Hexagonal ZrNi6Zn from first principles

This crystal was modelled from TiNi6Zn (P-6m2) by replacing Ti by Zr.

The geometry is from PBEsol (our DFT code, 420 eV cutoff) under symmetry constraints. Single-point runs followed with the hybrid HSE06 (our DFT code) and OFR2 (VASP). Values from the machine-learned potential SevenNet-l3i5 follow a separate relaxation.

Computing times, on virtual CPUs of a shared AMD EPYC server
Method | k-points | One run
PBEsol (our DFT code) | 8×8×9 | 81 s on 1 CPU
OFR2 (VASP) | 8×8×9 | not given
r2SCAN (VASP) | 8×8×9 | not given
HSE06 (our DFT code) | 7×7×7 | 82 s on 12 CPUs
HISS (our DFT code) | 7×7×7 | 83 s on 12 CPUs
SevenNet-l3i5 | n/a | under 1 s on 1 CPU
One run is the wall time to compute the 8-atom cell from scratch, at fixed geometry with those k-points, plus any analysis of its bands, orbitals and charges, which differs between methods.

HSE06 tends to make a metal's bands too wide and its moments too large, so a GGA is often nearer to measurement. OFR2 is an orbital-free form of r2SCAN, made for metals, which takes the density's Laplacian in place of the kinetic energy density. The density of states is a broadened average over interpolated bands, and can be 20% or more from the value at the Fermi level itself. The spins were started parallel, and another order may lie lower.

Property | Method and value
Formation energy (eV/atom) | PBEsol gives −0.239, SevenNet-l3i5 gives −0.291
Spin moment per atom (μB) | PBEsol gives 0.02, HSE06 gives 0.22, OFR2 gives 0.06
Volume per atom (Å³) | PBEsol gives 11.83, SevenNet-l3i5 gives 12.26
Bulk modulus (GPa) | SevenNet-l3i5 gives 185
Density of states at E_F (states/eV per atom) | PBEsol gives 1.16, HSE06 gives 0.25, OFR2 gives 1.03

It has no band gap in PBEsol, and the states at the Fermi level are mainly Ni d. It has none in HSE06 or HISS either. The hybrid HISS in our DFT code disagrees on the spin moment per atom, giving 0.44 μB.

At 0 K, SevenNet-l3i5 finds no imaginary vibration in a supercell of 64 atoms.

{"space_group": "P-6m2 (No. 187)", "abc_angstrom": [5.158, 5.158, 4.107], "angles": [90, 90, 120], "sites": [["Zr", "1e", 0.6667, 0.3333, 0], ["Ni", "3j", 0.1683, 0.3365, 0], ["Ni", "3k", 0.0205, 0.5102, 0.5], ["Zn", "1b", 0, 0, 0.5]]}